Relaxed structures: ZrSn2S4Se2

In ZrSn2S4Se2, one Zr atom in 4 was replaced by Nb or Hf. All runs used one cell of 36 atoms, in which the atoms and the lattice relaxed.

ZrSn2S4Se2 (P3m1), relaxed in PBE+D3(BJ) (VASP):
{"group": "P3m1", "cell": {"a": 3.706, "c": 17.59}, "sites": [["S", "1b", "1/3", "2/3", 0.2497], ["S", "1b", "1/3", "2/3", 0.5755], ["S", "1c", "2/3", "1/3", 0.0889], ["S", "1c", "2/3", "1/3", 0.4161], ["Se", "1b", "1/3", "2/3", 0.9162], ["Se", "1c", "2/3", "1/3", 0.7518], ["Sn", "1a", 0, 0, 0.333], ["Sn", "1a", 0, 0, 0.6592], ["Zr", "1a", 0, 0, 0.0096]]}

Nb substituting for Zr in ZrSn2S4Se2 (P3m1), 1 in 4, spin-polarized, relaxed in PBE+D3(BJ) (VASP):
{"group": "P3m1", "cell": {"a": 7.359, "c": 17.576}, "sites": [["Nb", "1a", 0, 0, 0.0055], ["S", "1b", "1/3", "2/3", 0.0912], ["S", "1b", "1/3", "2/3", 0.415], ["S", "1c", "2/3", "1/3", 0.2473], ["S", "1c", "2/3", "1/3", 0.5763], ["S", "3d", 0.1665, 0.3331, 0.2476], ["S", "3d", 0.1667, 0.3335, 0.5761], ["S", "3d", 0.3205, 0.1602, 0.0888], ["S", "3d", 0.3337, 0.1669, 0.4152], ["Se", "1b", "1/3", "2/3", 0.7538], ["Se", "1c", "2/3", "1/3", 0.9167], ["Se", "3d", 0.1641, 0.3282, 0.9163], ["Se", "3d", 0.3333, 0.1666, 0.7537], ["Sn", "1a", 0, 0, 0.3316], ["Sn", "1a", 0, 0, 0.6603], ["Sn", "3d", 0.0002, 0.5001, 0.6604], ["Sn", "3d", 0.5001, 0.0001, 0.3313], ["Zr", "3d", 0.5005, 0.0011, 0.0113]]}

Hf substituting for Zr in ZrSn2S4Se2 (P3m1), 1 in 4, relaxed in PBE+D3(BJ) (VASP):
{"group": "P3m1", "cell": {"a": 7.406, "c": 17.612}, "sites": [["Hf", "1a", 0, 0, 0.0091], ["S", "1b", "1/3", "2/3", 0.0892], ["S", "1b", "1/3", "2/3", 0.4161], ["S", "1c", "2/3", "1/3", 0.2498], ["S", "1c", "2/3", "1/3", 0.5754], ["S", "3d", 0.1666, 0.3332, 0.5754], ["S", "3d", 0.1667, 0.3333, 0.2498], ["S", "3d", 0.3294, 0.1647, 0.0884], ["S", "3d", 0.3333, 0.1667, 0.4161], ["Se", "1b", "1/3", "2/3", 0.7516], ["Se", "1c", "2/3", "1/3", 0.9167], ["Se", "3d", 0.166, 0.332, 0.9167], ["Se", "3d", 0.3335, 0.1667, 0.7517], ["Sn", "1a", 0, 0, 0.333], ["Sn", "1a", 0, 0, 0.6591], ["Sn", "3d", 0.5, 0, 0.333], ["Sn", "3d", 0.5, 0, 0.659], ["Zr", "3d", 0.0002, 0.5001, 0.0099]]}
